Sc8Au6InSn (C2/m)

Sc8Au6InSn was modelled from Sc4Au3In (R-3m) by replacing 50% of the In by Sn in an ordered pattern.

How was it computed?
VASP relaxed the cell in r2SCAN, with PBE PAW potentials (Sc_sv, In_d, Sn_d, Au), a 450 eV cutoff, Gaussian smearing of 0.1 eV. A copy was also relaxed with PBEsol (VASP) and the machine-learned potential PET-OMAD-S.

Computing times, on virtual CPUs of a shared Intel Xeon server
Method | k-points | One run
r2SCAN (VASP) | 7×4×7 | 5.2 min on 16 CPUs
PBEsol (VASP) | 7×4×7 | 3.5 min on 16 CPUs
mBEEF (VASP) | 7×4×7 | 6.6 min on 12 CPUs
PET-OMAD-S | n/a | under 1 s on 1 CPU
One run is the wall time to compute the 16-atom cell from scratch, at fixed geometry with those k-points, plus any analysis of its bands, orbitals and charges, which differs between methods.

The density of states is a broadened average over interpolated bands, and can be 20% or more from the value at the Fermi level itself.

What does the calculation predict?
Property | Method and value
Formation energy (eV/atom) | r2SCAN gives −0.801, PBEsol gives −0.760, PET-OMAD-S gives −0.765
Volume per atom (Å³) | r2SCAN gives 20.25, PBEsol gives 19.60, PET-OMAD-S gives 19.56
Bulk modulus (GPa) | PET-OMAD-S gives 97
Density of states within 0.4 eV of E_F (states/eV per atom) | r2SCAN gives 0.70, PBEsol gives 0.88

It has no band gap in r2SCAN, and the states at the Fermi level are mainly Sc d.

What is known of its stability?
At 0 K, PET-OMAD-S finds no imaginary vibration in a supercell of 32 atoms.

Where are the atoms?
{"space_group": "C2/m (No. 12)", "abc_angstrom": [16.075, 4.832, 8.493], "angles": [90, 100.81, 90], "sites": [["Sc", "4i", 0.4291, 0, 0.3084], ["Sc", "4i", 0.0671, 0, 0.1935], ["Sc", "4i", 0.1923, 0, 0.5648], ["Sc", "4i", 0.6956, 0, 0.0631], ["Sn", "2c", 0, 0, 0.5], ["In", "2b", 0, 0.5, 0], ["Au", "4i", 0.2483, 0, 0.2606], ["Au", "4i", 0.6244, 0, 0.3504], ["Au", "4i", 0.884, 0, 0.1044]]}